Relaxed structures: Rb2NaVF6

One point defect at a time was put into Rb2NaVF6: F vacancy; Rb vacancy; Na interstitial. The perfect cell has 30 atoms. Its lattice was held, and the atoms relaxed.

Rb2NaVF6 (Fm-3m), spin-polarized, relaxed in PBEsol:
{"group": "Fm-3m", "cell": {"a": 8.436}, "sites": [["F", "24e", 0, 0, 0.2702], ["Na", "4a", 0, 0, 0], ["Rb", "8c", 0.25, 0.25, 0.25], ["V", "4b", 0, 0, 0.5]]}

A neutral F vacancy in Rb2NaVF6 (Fm-3m), 30-atom cell, spin-polarized, relaxed in PBEsol:
{"group": "Fmm2", "cell": {"a": 8.436, "b": 25.309, "c": 8.436}, "sites": [["F", "4a", 0, 0, 0.6013], ["F", "8c", 0, 0.0767, 0.8525], ["F", "8c", 0, 0.0873, 0.3183], ["F", "8c", 0, 0.1641, 0.5624], ["F", "8c", 0, 0.1673, 0.0979], ["F", "8c", 0, 0.2432, 0.3337], ["F", "8d", 0.2323, 0, 0.8439], ["F", "16e", 0.232, 0.1656, 0.3303], ["Na", "4a", 0, 0, 0.3495], ["Na", "8c", 0, 0.168, 0.833], ["Rb", "8b", 0.25, 0.25, 0.0809], ["Rb", "16e", 0.2418, 0.0886, 0.5835], ["V", "4a", 0, 0, 0.8287], ["V", "8c", 0, 0.1661, 0.3287]]}

A neutral Rb vacancy in Rb2NaVF6 (Fm-3m), 30-atom cell, spin-polarized, relaxed in PBEsol:
{"group": "I-4m2", "cell": {"a": 5.965, "c": 25.309}, "sites": [["F", "4e", 0, 0, 0.0898], ["F", "4e", 0, 0, 0.2393], ["F", "4e", 0, 0, 0.4244], ["F", "8g", 0.2279, 0.2279, 0.5], ["F", "16j", 0.2212, 0.2307, 0.1632], ["Na", "2a", 0, 0, 0], ["Na", "4e", 0, 0, 0.3285], ["Rb", "2c", 0, 0.5, 0.25], ["Rb", "4f", 0, 0.5, 0.0834], ["Rb", "4f", 0, 0.5, 0.5869], ["V", "2b", 0, 0, 0.5], ["V", "4e", 0, 0, 0.166]]}

A neutral Na interstitial in Rb2NaVF6 (Fm-3m), 30-atom cell, spin-polarized, relaxed in PBEsol:
{"group": "Immm", "cell": {"a": 5.965, "b": 5.965, "c": 25.309}, "sites": [["F", "4j", 0, 0.5, 0.0909], ["F", "4j", 0, 0.5, 0.2448], ["F", "4j", 0, 0.5, 0.4223], ["F", "8n", 0.2355, 0.2625, 0.5], ["F", "16o", 0.2361, 0.269, 0.1688], ["Na", "2a", 0, 0, 0], ["Na", "2d", 0, 0.5, 0], ["Na", "4j", 0, 0.5, 0.3318], ["Rb", "4i", 0, 0, 0.1061], ["Rb", "4i", 0, 0, 0.2527], ["Rb", "4i", 0, 0, 0.4151], ["V", "2b", 0, 0.5, 0.5], ["V", "4j", 0, 0.5, 0.1686]]}
